Computed properties of Ni3Mo2Al (P4/mmm)

This crystal was modelled from Ti3Mo2Al (P4/mmm) by replacing Ti by Ni.

We optimised the atoms and lattice with plane-wave r2SCAN in our DFT code, keeping the symmetry. For comparison we relaxed it with the hybrid HSE06 (our DFT code) and PBEsol (our DFT code).

Computing times, on virtual CPUs of a shared AMD EPYC server
Method | k-points | One run
r2SCAN (our DFT code) | 11×11×4 | 34 s on 1 CPU
PBEsol (our DFT code) | 11×11×4 | 23 s on 1 CPU
rSCAN (VASP) | 11×11×4 | not given
MGGAC (VASP) | 11×11×4 | not given
HSE06 (our DFT code) | 9×9×3 | 40 s on 2 CPUs
One run is the wall time to compute the 6-atom cell from scratch, at fixed geometry with those k-points, plus any analysis of its bands, orbitals and charges, which differs between methods.

The cell's proportions changed by 41% as it relaxed. The properties listed below are for a state with no moment on Ni. HSE06 tends to make a metal's bands too wide and its moments too large, so a GGA is often nearer to measurement. The density of states is a broadened average over interpolated bands, and can be 20% or more from the value at the Fermi level itself.

Formation energy (eV/atom): r2SCAN gives −0.185, HSE06 gives −0.110, PBEsol gives −0.225
Volume per atom (Å³): r2SCAN gives 12.48, HSE06 gives 12.36, PBEsol gives 12.35
Bulk modulus (GPa): r2SCAN gives 228, HSE06 gives 231, PBEsol gives 229
Density of states at E_F (states/eV per atom): r2SCAN gives 0.81, HSE06 gives 0.65, PBEsol gives 0.82
Shear modulus (GPa): r2SCAN gives 106, HSE06 gives 95, PBEsol gives 108
Debye temperature from elasticity (K): r2SCAN gives 498, HSE06 gives 473, PBEsol gives 502

It has no band gap in r2SCAN, and the states at the Fermi level are mainly Ni d and Mo d. It has none in HSE06 either. The force field EAM has no result, as it relaxes the crystal to another structure.

At 0 K, PBEsol finds no imaginary vibration at the zone centre.

The crystal is tetragonal (P4/mmm). Its primitive cell in JSON:
{"lattice_angstrom": [[2.6505, 0.0, 0.0], [0.0, 2.6505, 0.0], [0.0, 0.0, 10.6547]], "species": ["Al", "Ni", "Ni", "Ni", "Mo", "Mo"], "fractional": [[0.5, 0.5, 0.5], [0.0, 0.0, 0.0], [0.0, 0.0, 0.3498], [0.0, 0.0, 0.6502], [0.5, 0.5, 0.1748], [0.5, 0.5, 0.8252]]}